Relaxed structures: Ge3SiC

One point defect at a time was put into Ge3SiC: C-on-Si antisite; Ge vacancy (next to 1 C). The perfect cell has 30 atoms. Its lattice was held, and the atoms relaxed.

A neutral C-on-Si antisite in Ge3SiC (C2/m), 30-atom cell, relaxed in r2SCAN:
30
Lattice="5.9918 -5.5223 0.0146 5.9918 5.5223 0.0146 -4.3391 0 7.9711" pbc="T T T"
Si 9.135 -1.569 0.477
Si 9.135 1.569 0.477
Si 3.279 0 0.638
Ge 5.397 -3.704 1.113
Ge 5.577 0 1.088
Ge 5.397 3.704 1.113
Ge 5.871 -1.836 2.61
Ge -0.071 0 2.565
Ge 5.871 1.836 2.61
Ge 8.368 -1.795 2.845
Ge 8.368 1.795 2.845
Ge 2.42 0 2.9
C 3.075 -1.861 3.84
C 3.075 1.861 3.84
C 9.027 0 3.854
C -1.429 0 4.148
C 4.567 -1.844 4.207
C 4.567 1.844 4.207
Ge -0.733 -1.806 5.103
Ge -0.733 1.806 5.103
Ge 5.186 0 5.301
Ge 1.775 -1.828 5.434
Ge 1.775 1.828 5.434
Ge 7.705 0 5.475
Ge 2.15 -3.678 6.912
Ge 2.445 0 6.916
Ge 2.15 3.678 6.912
Si -1.559 -1.908 7.347
C 4.438 0 7.346
Si -1.559 1.908 7.347

A neutral C-on-Si antisite in Ge3SiC (C2/m), 30-atom cell, relaxed in PBEsol:
30
Lattice="5.9728 -5.5094 0.0148 5.9728 5.5094 0.0148 -4.3251 0 7.9665" pbc="T T T"
Si 9.089 -1.553 0.473
Si 9.089 1.553 0.473
Si 3.271 0 0.647
Ge 5.373 -3.693 1.122
Ge 5.58 0 1.089
Ge 5.373 3.693 1.122
Ge 5.863 -1.829 2.638
Ge -0.063 0 2.589
Ge 5.863 1.829 2.638
Ge 8.362 -1.792 2.855
Ge 2.427 0 2.918
Ge 8.362 1.792 2.855
C 3.074 -1.857 3.832
C 9.012 0 3.849
C 3.074 1.857 3.832
C -1.433 0 4.15
C 4.544 -1.836 4.212
C 4.544 1.836 4.212
Ge -0.746 -1.805 5.087
Ge -0.746 1.805 5.087
Ge 5.151 0 5.289
Ge 1.759 -1.827 5.404
Ge 7.67 0 5.444
Ge 1.759 1.827 5.404
Ge 2.137 -3.67 6.908
Ge 2.439 0 6.897
Ge 2.137 3.67 6.908
Si -1.544 -1.906 7.345
C 4.428 0 7.321
Si -1.544 1.906 7.345

A neutral Ge vacancy (next to 1 C) in Ge3SiC (C2/m), 30-atom cell, relaxed in r2SCAN:
29
Lattice="5.9918 -5.5223 0.0146 5.9918 5.5223 0.0146 -4.3391 0 7.9711" pbc="T T T"
Si 9.16 -1.841 0.705
Si 3.301 -0.046 0.651
Si 9.293 1.886 0.666
Ge 5.47 3.682 1.097
Ge 5.579 -3.22 1.174
Ge 5.579 -0.462 1.174
Ge -0.077 0.156 2.521
Ge 5.915 1.685 2.535
Ge 8.148 -1.841 2.942
Ge 2.393 0.016 2.906
Ge 8.384 1.825 2.921
C 9.089 0.096 3.825
C 3.097 1.745 3.811
C 3.071 -1.841 3.885
C -1.413 0.07 4.089
C 4.579 1.771 4.103
C 4.391 -1.841 4.388
Ge 5.239 3.682 5.006
Ge 5.272 -3.64 5.057
Ge 5.272 -0.041 5.057
Ge 7.743 -0.008 5.382
Ge 1.752 1.849 5.367
Ge 1.69 -1.841 5.485
Ge 2.144 -3.718 6.923
Ge 2.144 0.037 6.923
Ge 2.143 3.682 6.854
Si -1.566 -1.841 7.289
Si -1.524 1.836 7.336
Si 4.467 0.005 7.351

A neutral Ge vacancy (next to 1 C) in Ge3SiC (C2/m), 30-atom cell, relaxed in PBEsol:
29
Lattice="5.9728 -5.5094 0.0148 5.9728 5.5094 0.0148 -4.3251 0 7.9665" pbc="T T T"
Si 9.095 -1.836 0.696
Si 3.334 -0.039 0.663
Si 9.307 1.876 0.678
Ge 5.433 3.673 1.093
Ge 5.617 -3.193 1.256
Ge 5.617 -0.48 1.256
Ge -0.081 0.134 2.53
Ge 5.892 1.702 2.545
Ge 8.063 -1.836 2.933
Ge 2.384 -0.019 2.908
Ge 8.357 1.856 2.923
C 9.056 0.127 3.82
C 3.083 1.709 3.806
C 3.05 -1.836 3.883
C -1.43 0.068 4.078
C 4.543 1.768 4.093
C 4.39 -1.836 4.35
Ge 5.246 -3.616 5.02
Ge 5.246 -0.057 5.02
Ge 5.2 3.673 4.977
Ge 7.715 -0.004 5.348
Ge 1.742 1.84 5.333
Ge 1.673 -1.836 5.464
Ge 2.16 3.673 6.86
Ge 2.113 -3.718 6.952
Ge 2.113 0.045 6.952
Si -1.514 -1.836 7.287
Si 4.461 0.016 7.326
Si -1.512 1.82 7.311
